BaCaMo2N2 (P-4m2)

BaCaMo2N2 was built from BaCaIr2N2 (P-4m2) by replacing Ir by Mo.

r2SCAN: meta-GGA DFT (our DFT code), gave the structure
PBEsol: plane-wave DFT (our DFT code), relaxed for itself

Computing times, on virtual CPUs of a shared AMD EPYC server
Method | k-points | One run
r2SCAN (our DFT code) | 9×9×5 | 55 s on 1 CPU
PBEsol (our DFT code) | 9×9×5 | 28 s on 1 CPU
r2SCAN+SOC (our DFT code) | 9×9×5 | 2 min on 1 CPU
MS-PBEl (VASP) | 9×9×5 | not given
HSE06 (our DFT code) | 7×7×4 | 95 s on 2 CPUs
HISS (our DFT code) | 7×7×4 | 99 s on 2 CPUs
One run is the wall time to compute the 6-atom cell from scratch, at fixed geometry with those k-points, plus any analysis of its bands, orbitals and charges, which differs between methods.

The plasma energy is the unscreened one, from the bands' slopes on the Fermi surface, which was sampled on a fine grid of its own, and not on the k-mesh. It is not the plasmon's energy, which is shifted by transitions between bands. Among metals that have been measured, Drude fits to optical data mostly come within 10% of such values for simple and noble metals. They are up to about 40% lower for transition metals and their compounds, and lower still for strongly correlated ones. The mean over directions is a root mean square, and can be far from the value in any one direction: here the values in the basal plane and along c differ by a factor of up to 2.1. The resistivity is only the part that phonons cause in a perfect, ordered crystal, by the Boltzmann equation with harmonic phonons and no thermal expansion. In tests, half of 74 compounds measured 1.1 to 2 times r2SCAN's value, or 1.2 to 2.1 times PBEsol's, in part from their defects. A quarter measured more, carbides often several times as much, and a few about a third less than was computed. The mean over directions is the inverse of the mean conductivity, and is near a polycrystal's value.

The crystal is tetragonal (P-4m2). Its primitive cell in extended XYZ format, in Å:
6
Lattice="3.9398 0 0 0 3.9398 0 0 0 7.367" pbc="T T T"
N 0 1.97 2.003
N 1.97 0 5.364
Ca 0 0 3.684
Ba 0 0 0
Mo 1.97 1.97 2.487
Mo 1.97 1.97 4.88

Method | Formation energy (eV/atom) | Volume per atom (Å³) | Resistivity from phonons at 300 K (mean over directions), in μΩ cm | Drude plasma energy (mean over directions), in eV
r2SCAN | −0.325 | 19.06 | 23.55 | 3.71
PBEsol | −0.300 | 18.54 | 23.12 | 3.80

It has no band gap in r2SCAN, and the states at the Fermi level are mainly Mo d. It has none in HSE06 or HISS either. MS-PBEl in the program VASP disagrees on the formation energy, giving −0.087 eV/atom. LDA in the program Quantum ESPRESSO disagrees on the formation energy, giving −0.470 eV/atom.

At 0 K, r2SCAN finds no imaginary vibration in a supercell of 192 atoms.